Relaxed structures from a DFT study of Mg on Ge's site in GeO2 (P3121)

They can include metastable forms and reference structures, such as a clean host or a free molecule. Learned potentials proposed many of the starting structures, and made any amorphous part.

A periodic cell (24 Ge and 48 O atoms), relaxed in DD-RSH-CAM:
72
Lattice="-4.9875 -8.6387 0 -9.9751 0 0 0 0 -11.3487" pbc="T T T"
O -9.207 -4.798 -10.798
O -4.252 -4.812 -10.811
O -6.731 -0.493 -10.806
O -1.722 -0.475 -10.788
O -13.669 -7.373 -10.01
O -8.693 -7.379 -10.012
O -11.202 -3.068 -10.028
O -6.213 -3.068 -10.015
Ge -10.193 -4.337 -9.469
Ge -5.214 -4.349 -9.469
Ge -7.696 -0.025 -9.463
Ge -2.711 -0.02 -9.456
O -11.185 -5.626 -8.927
O -6.207 -5.627 -8.908
O -8.711 -1.291 -8.911
O -3.713 -1.301 -8.92
O -11.712 -8.202 -8.121
O -6.745 -8.196 -8.105
O -9.234 -3.867 -8.122
O -4.232 -3.885 -8.135
Ge -11.109 -6.691 -7.58
Ge -6.132 -6.695 -7.562
Ge -8.628 -2.364 -7.569
Ge -3.632 -2.378 -7.583
O -9.506 -6.914 -7.017
O -4.529 -6.936 -7.006
O -7.02 -2.586 -7.02
O -2.025 -2.597 -7.031
O -12.006 -6.071 -6.251
O -7.017 -6.062 -6.234
O -9.515 -1.757 -6.228
O -4.518 -1.776 -6.239
Ge -13.604 -6.309 -5.684
Ge -8.622 -6.295 -5.68
Ge -6.124 -1.986 -5.682
Ge -1.15 -1.985 -5.684
O -9.226 -4.787 -5.135
O -4.244 -4.804 -5.144
O -6.717 -0.477 -5.126
O -1.761 -0.48 -5.135
O -13.672 -7.371 -4.336
O -8.703 -7.364 -4.337
O -11.211 -3.06 -4.345
O -6.204 -3.058 -4.34
Ge -10.2 -4.331 -3.795
Ge -5.199 -4.335 -3.795
Ge -7.689 -0.015 -3.786
Ge -2.721 -0.011 -3.79
O -11.185 -5.622 -3.248
O -6.195 -5.609 -3.232
O -8.692 -1.29 -3.236
O -3.727 -1.281 -3.232
O -6.73 -8.188 -2.457
O -9.233 -3.866 -2.455
O -4.209 -3.875 -2.468
O -11.707 -8.192 -2.445
Ge -11.105 -6.683 -1.899
Ge -6.118 -6.688 -1.898
Ge -8.615 -2.368 -1.899
Ge -3.623 -2.367 -1.903
O -2.012 -2.566 -1.359
O -9.504 -6.915 -1.337
O -4.519 -6.937 -1.339
O -7.008 -2.604 -1.349
O -12.003 -6.058 -0.574
O -7.007 -6.075 -0.56
O -9.493 -1.763 -0.553
O -4.513 -1.785 -0.553
Ge -13.603 -6.311 -0.009
Ge -8.61 -6.306 -0.002
Ge -11.104 -1.98 -0.006
Ge -6.122 -1.998 -0.007

A periodic cell (23 Ge, 1 Mg and 48 O atoms, charge +4), relaxed in HSE06:
72
Lattice="-4.9875 -8.6387 0 -9.9751 0 0 0 0 -11.3487" pbc="T T T"
Ge -8.566 -6.198 -11.288
Ge -6.264 -2.094 -11.331
Ge -1.138 -1.948 -11.28
O -9.138 -4.656 -10.771
O -4.198 -4.515 -10.807
O -6.956 -0.464 -10.843
O -1.784 -0.406 -10.811
Mg -10.809 -7.514 -10.291
O -8.782 -7.36 -9.949
O -6.396 -3.066 -9.921
O -11.15 -2.955 -9.843
O -7.91 -0.598 -9.761
Ge -5.302 -4.344 -9.456
Ge -10.171 -4.3 -9.419
Ge -2.736 -0.055 -9.405
O -12.797 -8.112 -9.074
O -11.087 -5.81 -9.096
O -6.196 -5.78 -9.079
O -3.848 -1.308 -8.965
O -11.561 -8.24 -8.296
O -4.366 -3.936 -8.059
O -6.766 -8.273 -8.028
O -9.216 -4.204 -7.978
Ge -6.108 -6.724 -7.608
Ge -3.739 -2.389 -7.59
Ge -11.141 -6.646 -7.511
O -2.097 -2.65 -7.085
O -4.487 -6.902 -7.036
O -9.562 -7.032 -6.94
O -7.026 -2.943 -6.685
Ge -8.692 -3.301 -6.623
O -7.017 -5.993 -6.297
O -12.041 -5.896 -6.274
O -4.553 -1.675 -6.225
O -9.583 -1.917 -6.144
Ge -8.579 -6.365 -5.679
Ge -3.679 -6.224 -5.663
Ge -1.3 -1.987 -5.707
Ge -6.106 -1.965 -5.544
O -9.131 -4.63 -5.291
O -6.816 -0.424 -5.188
O -1.832 -0.426 -5.189
O -4.225 -4.678 -5.069
O -13.725 -7.264 -4.272
O -11.385 -3.088 -4.339
O -8.7 -7.278 -4.215
O -6.116 -2.88 -4.044
Ge -12.765 -8.634 -3.798
Ge -10.238 -4.261 -3.84
Ge -2.781 -0.062 -3.79
Ge -5.269 -4.341 -3.74
O -10.989 -5.779 -3.501
O -6.337 -5.628 -3.324
O -8.789 -1.312 -3.286
O -3.797 -1.373 -3.247
O -9.28 -3.915 -2.457
O -6.794 -8.315 -2.394
O -11.769 -8.208 -2.416
O -4.238 -4.001 -2.201
Ge -11.146 -6.652 -2.016
Ge -6.213 -6.749 -1.992
Ge -8.677 -2.368 -1.911
Ge -3.686 -2.268 -1.775
O -4.568 -6.76 -1.429
O -7.061 -2.715 -1.369
O -2.11 -2.665 -1.204
Ge -3.788 -5.321 -0.898
O -9.874 -7.016 -0.841
O -12.091 -5.725 -0.849
O -7.043 -6.011 -0.651
O -9.508 -1.736 -0.527
O -4.672 -1.619 -0.504

A periodic cell (23 Ge, 1 Mg and 48 O atoms, charge +3, net moment 1 μB), relaxed in HSE06:
72
Lattice="-4.9875 -8.6387 0 -9.9751 0 0 0 0 -11.3487" pbc="T T T"
Ge -11.055 -2.073 -11.301
O -6.673 -0.323 -10.902
O -9.286 -4.766 -10.832
O -4.085 -4.618 -10.786
O -1.669 -0.506 -10.808
O -8.745 -7.421 -10.059
O -6.378 -3.013 -10.118
O -11.213 -3.069 -9.871
Mg -10.473 -8.372 -9.601
Ge -5.311 -4.248 -9.589
Ge -7.583 -8.63 -9.462
Ge -10.26 -4.449 -9.43
O -8.604 -0.777 -9.302
O -6.216 -5.65 -9.093
O -11.154 -5.897 -9.002
O -3.901 -1.051 -8.901
O -8.451 -0.093 -8.38
O -4.412 -3.784 -8.168
O -6.637 -8.17 -8.097
O -9.198 -4.168 -8.071
O -11.552 -8.338 -7.944
Ge -6.077 -6.581 -7.636
Ge -3.802 -2.278 -7.61
Ge -11.203 -6.695 -7.424
O -4.455 -6.729 -7.064
O -2.15 -2.506 -7.142
O -9.533 -6.952 -6.969
Ge -8.733 -3.322 -6.67
O -7.07 -2.916 -6.707
O -6.994 -5.951 -6.286
O -12.021 -5.846 -6.182
O -9.617 -1.922 -6.2
O -4.617 -1.62 -6.227
Ge -8.563 -6.338 -5.694
Ge -1.323 -1.952 -5.725
Ge -3.676 -6.142 -5.628
Ge -6.174 -1.935 -5.553
O -9.141 -4.606 -5.33
O -6.909 -0.415 -5.184
O -1.817 -0.388 -5.185
O -4.258 -4.608 -5.056
O -11.414 -3.096 -4.402
O -13.807 -7.239 -4.295
O -8.691 -7.255 -4.239
O -6.144 -2.853 -4.061
Ge -10.264 -4.26 -3.867
Ge -12.838 -8.595 -3.79
Ge -2.759 -0.014 -3.773
Ge -5.285 -4.297 -3.702
O -11.031 -5.764 -3.558
O -6.362 -5.57 -3.271
O -3.74 -1.37 -3.276
O -8.89 -1.245 -3.265
O -11.788 -8.194 -2.463
O -9.241 -3.889 -2.539
O -6.756 -8.266 -2.398
O -4.178 -4.014 -2.228
Ge -11.079 -6.677 -2.058
Ge -6.208 -6.698 -1.939
Ge -8.638 -2.356 -1.946
Ge -3.595 -2.292 -1.817
O -4.532 -6.745 -1.467
O -6.987 -2.601 -1.494
O -9.526 -6.98 -1.356
O -1.985 -2.674 -1.323
O -11.981 -5.67 -0.938
Ge -3.69 -5.351 -0.916
O -7.001 -6.045 -0.539
O -9.434 -1.855 -0.485
O -4.512 -1.756 -0.486
Ge -8.639 -6.252 -0.055
Ge -6.247 -1.862 -0.1

A periodic cell (23 Ge, 1 Mg and 48 O atoms), relaxed in HSE06:
72
Lattice="-4.9875 -8.6387 0 -9.9751 0 0 0 0 -11.3487" pbc="T T T"
Ge -1.287 -1.963 -11.345
Ge -6.411 -2.06 -11.14
O -4.359 -4.493 -11.011
O -9.233 -4.72 -10.893
O -1.851 -0.412 -10.82
O -7.342 -0.798 -10.18
O -4.059 -6.91 -9.999
O -8.744 -7.275 -9.939
O -11.175 -2.988 -9.939
O -6.346 -3.137 -9.803
Ge -5.169 -4.383 -9.473
Ge -10.166 -4.327 -9.474
Ge -7.739 -8.587 -9.413
O -8.427 -1.317 -9.331
O -11.108 -5.626 -8.852
O -3.77 -1.242 -8.866
O -6.272 -5.569 -8.849
Mg -13.287 -7.99 -8.727
O -9.043 -3.865 -8.21
O -4.108 -3.939 -8.159
O -6.605 -8.229 -8.122
Ge -8.32 -2.366 -7.788
O -11.701 -8.161 -7.749
Ge -6.018 -6.688 -7.567
Ge -3.542 -2.401 -7.585
Ge -10.936 -6.694 -7.454
O -1.871 -2.603 -7.169
O -4.313 -6.927 -7.141
O -6.769 -2.547 -7.098
O -9.248 -6.864 -7.041
O -9.365 -1.547 -6.618
O -6.752 -6.14 -6.098
O -11.808 -5.868 -6.136
O -4.321 -1.833 -6.129
Ge -10.921 -1.932 -5.861
Ge -13.432 -6.275 -5.692
Ge -5.987 -1.936 -5.66
Ge -8.413 -6.338 -5.616
O -1.658 -0.495 -5.18
O -9.02 -4.795 -5.117
O -4.201 -4.812 -5.125
O -6.515 -0.426 -5.012
O -11.01 -3.013 -4.499
O -13.666 -7.439 -4.422
O -6.286 -3.102 -4.403
O -8.648 -7.446 -4.304
Ge -10.163 -4.388 -3.879
Ge -5.285 -4.391 -3.822
Ge -2.669 -0.14 -3.789
Ge -7.653 -0.033 -3.759
O -11.227 -5.661 -3.346
O -6.329 -5.692 -3.33
O -8.667 -1.381 -3.347
O -3.794 -1.33 -3.2
O -6.665 -8.324 -2.429
O -9.338 -3.94 -2.413
O -4.476 -3.863 -2.374
O -11.818 -8.185 -2.305
Ge -6.132 -6.74 -1.946
Ge -11.158 -6.626 -1.887
Ge -8.761 -2.385 -1.927
Ge -3.924 -2.33 -1.768
O -4.461 -6.801 -1.505
O -9.535 -6.939 -1.347
O -7.218 -2.664 -1.192
O -2.328 -2.665 -1.185
O -9.726 -1.633 -0.71
O -6.991 -6.108 -0.567
O -12.017 -5.916 -0.555
O -4.875 -1.571 -0.477
Ge -3.722 -6.094 -0.08
Ge -8.625 -6.276 -0.02

A periodic cell (23 Ge, 1 Mg and 48 O atoms, charge +4), relaxed in DD-RSH-CAM:
72
Lattice="-4.9875 -8.6387 0 -9.9751 0 0 0 0 -11.3487" pbc="T T T"
Ge -8.576 -6.214 -11.296
Ge -1.16 -1.984 -11.254
O -4.257 -4.549 -10.843
O -6.86 -0.461 -10.797
O -1.809 -0.475 -10.769
O -9.092 -4.699 -10.715
Mg -10.801 -7.473 -10.288
O -8.785 -7.392 -10.002
O -6.355 -3.052 -9.973
O -11.096 -2.998 -9.853
O -7.794 -0.601 -9.76
Ge -5.294 -4.315 -9.481
Ge -10.123 -4.311 -9.4
Ge -2.748 -0.044 -9.406
O -12.71 -8.1 -9.095
O -11.031 -5.803 -9.081
O -6.196 -5.706 -9.051
O -3.826 -1.276 -8.92
O -11.531 -8.199 -8.323
O -6.809 -8.178 -8.069
O -4.351 -3.886 -8.124
O -9.233 -4.179 -7.948
Ge -6.146 -6.666 -7.621
Ge -3.749 -2.375 -7.591
Ge -11.138 -6.636 -7.527
O -2.137 -2.629 -7.058
O -4.566 -6.86 -7.012
O -9.592 -6.991 -6.922
Ge -8.71 -3.36 -6.563
O -7.065 -2.997 -6.558
O -7.077 -5.979 -6.329
O -12.09 -5.95 -6.326
O -4.607 -1.72 -6.257
O -9.617 -2.012 -6.086
Ge -8.593 -6.378 -5.679
Ge -3.693 -6.247 -5.681
Ge -1.319 -2.036 -5.687
Ge -6.109 -1.996 -5.514
O -9.156 -4.667 -5.278
O -1.836 -0.494 -5.172
O -6.814 -0.485 -5.138
O -4.205 -4.732 -5.038
O -11.393 -3.15 -4.354
O -13.685 -7.293 -4.325
O -8.665 -7.319 -4.262
O -5.994 -2.869 -4.022
Ge -12.753 -8.63 -3.793
Ge -10.228 -4.266 -3.833
Ge -2.755 -0.072 -3.8
Ge -5.231 -4.352 -3.738
O -10.918 -5.776 -3.453
O -6.327 -5.586 -3.32
O -3.714 -1.381 -3.223
O -8.78 -1.257 -3.242
O -9.263 -3.848 -2.506
O -6.78 -8.266 -2.448
O -11.777 -8.162 -2.438
O -4.22 -4.001 -2.211
Ge -6.228 -6.721 -2.023
Ge -11.166 -6.638 -2
Ge -8.707 -2.328 -1.909
Ge -3.671 -2.286 -1.784
O -4.602 -6.691 -1.48
O -7.116 -2.633 -1.346
O -2.152 -2.692 -1.139
O -12.141 -5.733 -0.882
Ge -3.807 -5.294 -0.93
O -9.919 -6.953 -0.818
O -7.093 -6.059 -0.697
O -9.578 -1.758 -0.554
O -4.687 -1.658 -0.562
Ge -6.254 -2.073 -0.004

A periodic cell (23 Ge, 1 Mg and 48 O atoms, charge +3, net moment 1 μB), relaxed in DD-RSH-CAM:
72
Lattice="-4.9875 -8.6387 0 -9.9751 0 0 0 0 -11.3487" pbc="T T T"
Ge -11.088 -2.133 -11.277
O -6.614 -0.303 -10.863
O -9.217 -4.819 -10.79
O -4.111 -4.627 -10.826
O -1.728 -0.617 -10.75
O -6.343 -3.016 -10.168
O -8.72 -7.445 -10.11
O -11.203 -3.187 -9.912
Mg -10.457 -8.309 -9.595
Ge -5.285 -4.219 -9.62
Ge -7.596 -8.626 -9.456
Ge -10.2 -4.481 -9.436
O -8.979 -0.985 -9.428
O -6.171 -5.587 -9.07
O -11.035 -5.953 -8.975
O -3.921 -0.974 -8.844
O -8.779 -0.338 -8.485
O -4.382 -3.708 -8.244
O -6.68 -8.089 -8.132
O -9.258 -4.191 -8.019
O -11.459 -8.298 -7.828
Ge -6.064 -6.552 -7.663
Ge -3.831 -2.234 -7.615
Ge -11.124 -6.6 -7.371
O -4.476 -6.694 -7.057
O -2.206 -2.435 -7.12
O -9.539 -6.952 -6.842
Ge -8.745 -3.344 -6.652
O -7.102 -2.961 -6.617
O -6.998 -5.949 -6.332
O -4.699 -1.634 -6.269
O -12.052 -5.816 -6.211
O -9.652 -1.995 -6.18
Ge -1.336 -1.974 -5.724
Ge -8.503 -6.321 -5.648
Ge -3.681 -6.148 -5.647
Ge -6.191 -1.973 -5.519
O -9.119 -4.621 -5.325
O -6.922 -0.483 -5.137
O -1.803 -0.44 -5.147
O -4.244 -4.651 -5.026
O -11.395 -3.139 -4.445
O -13.753 -7.251 -4.348
O -8.579 -7.246 -4.226
O -6.054 -2.859 -4.043
Ge -10.232 -4.248 -3.889
Ge -12.822 -8.582 -3.784
Ge -2.704 -0.016 -3.753
Ge -5.241 -4.304 -3.689
O -10.951 -5.746 -3.557
O -6.317 -5.547 -3.254
O -3.674 -1.345 -3.237
O -8.876 -1.174 -3.209
O -9.214 -3.815 -2.609
O -11.773 -8.126 -2.505
O -6.7 -8.231 -2.421
O -4.166 -3.997 -2.233
Ge -11.068 -6.64 -2.076
Ge -6.176 -6.681 -1.954
Ge -8.659 -2.317 -1.942
Ge -3.61 -2.287 -1.811
O -4.519 -6.672 -1.505
O -7.034 -2.504 -1.463
O -9.546 -6.923 -1.352
O -2.05 -2.695 -1.267
O -11.99 -5.641 -1.003
Ge -3.675 -5.308 -0.948
O -7.004 -6.092 -0.574
O -9.518 -1.914 -0.523
O -4.554 -1.765 -0.528
Ge -8.614 -6.278 -0.073
Ge -6.253 -1.825 -0.085

A periodic cell (23 Ge, 1 Mg and 48 O atoms), relaxed in DD-RSH-CAM:
72
Lattice="-4.9875 -8.6387 0 -9.9751 0 0 0 0 -11.3487" pbc="T T T"
Ge -1.303 -1.988 -11.333
Ge -6.424 -2.071 -11.126
O -4.385 -4.53 -11.01
O -9.234 -4.775 -10.863
O -1.841 -0.467 -10.776
O -7.324 -0.829 -10.148
O -8.701 -7.309 -9.971
O -13.966 -6.915 -10.002
O -11.142 -3.029 -9.972
O -6.308 -3.136 -9.817
Ge -5.149 -4.368 -9.483
Ge -10.146 -4.335 -9.475
Ge -7.713 -8.587 -9.407
O -8.382 -1.293 -9.301
O -11.059 -5.604 -8.812
O -6.203 -5.541 -8.814
O -3.729 -1.209 -8.826
Mg -13.27 -7.996 -8.729
O -9.034 -3.826 -8.257
O -6.598 -8.175 -8.151
O -4.096 -3.892 -8.206
O -11.705 -8.122 -7.761
Ge -8.349 -2.349 -7.798
Ge -6.009 -6.674 -7.561
Ge -3.554 -2.388 -7.589
Ge -10.949 -6.673 -7.443
O -4.331 -6.914 -7.127
O -1.911 -2.584 -7.143
O -6.835 -2.521 -7.074
O -9.296 -6.844 -6.995
O -9.413 -1.564 -6.66
O -11.854 -5.888 -6.158
O -4.369 -1.865 -6.165
O -6.786 -6.168 -6.124
Ge -10.929 -1.948 -5.875
Ge -13.451 -6.29 -5.699
Ge -6.005 -1.966 -5.668
Ge -8.414 -6.359 -5.611
O -4.203 -4.863 -5.082
O -9 -4.849 -5.07
O -1.654 -0.555 -5.146
O -6.51 -0.488 -4.984
O -10.946 -3.046 -4.556
O -13.622 -7.473 -4.471
O -6.253 -3.141 -4.443
O -8.6 -7.479 -4.334
Ge -10.128 -4.381 -3.875
Ge -5.27 -4.391 -3.815
Ge -2.645 -0.148 -3.787
Ge -7.633 -0.034 -3.768
O -6.292 -5.668 -3.301
O -11.18 -5.621 -3.325
O -8.627 -1.349 -3.298
O -3.75 -1.305 -3.16
O -6.656 -8.282 -2.464
O -11.817 -8.122 -2.357
O -9.32 -3.887 -2.444
O -4.476 -3.81 -2.404
Ge -6.145 -6.726 -1.949
Ge -11.172 -6.595 -1.898
Ge -8.773 -2.361 -1.917
Ge -3.936 -2.311 -1.766
O -4.511 -6.789 -1.462
O -9.591 -6.914 -1.313
O -7.279 -2.637 -1.135
O -2.386 -2.647 -1.128
O -9.789 -1.663 -0.743
O -7.046 -6.135 -0.609
O -12.072 -5.897 -0.619
O -4.929 -1.597 -0.511
Ge -3.729 -6.096 -0.081
Ge -8.643 -6.302 -0.02
